Relaxed structures: GeC

Hydrostatic pressure was applied to GeC. The atoms and the lattice relaxed at each pressure.

GeC (P63mc), at 1.5 GPa, relaxed in PBEsol (VASP):
{"group": "P6_3mc", "cell": {"a": 3.209, "c": 5.281}, "sites": [["C", "2b", "1/3", "2/3", 0.8748], ["Ge", "2b", "1/3", "2/3", 0.5002]]}

GeC (P63mc), at 3 GPa, relaxed in PBEsol (VASP):
{"group": "P6_3mc", "cell": {"a": 3.2, "c": 5.268}, "sites": [["C", "2b", "1/3", "2/3", 0.8748], ["Ge", "2b", "1/3", "2/3", 0.5002]]}

GeC (P63mc), at 4.5 GPa, relaxed in PBEsol (VASP):
{"group": "P6_3mc", "cell": {"a": 3.192, "c": 5.255}, "sites": [["C", "2b", "1/3", "2/3", 0.8748], ["Ge", "2b", "1/3", "2/3", 0.5002]]}
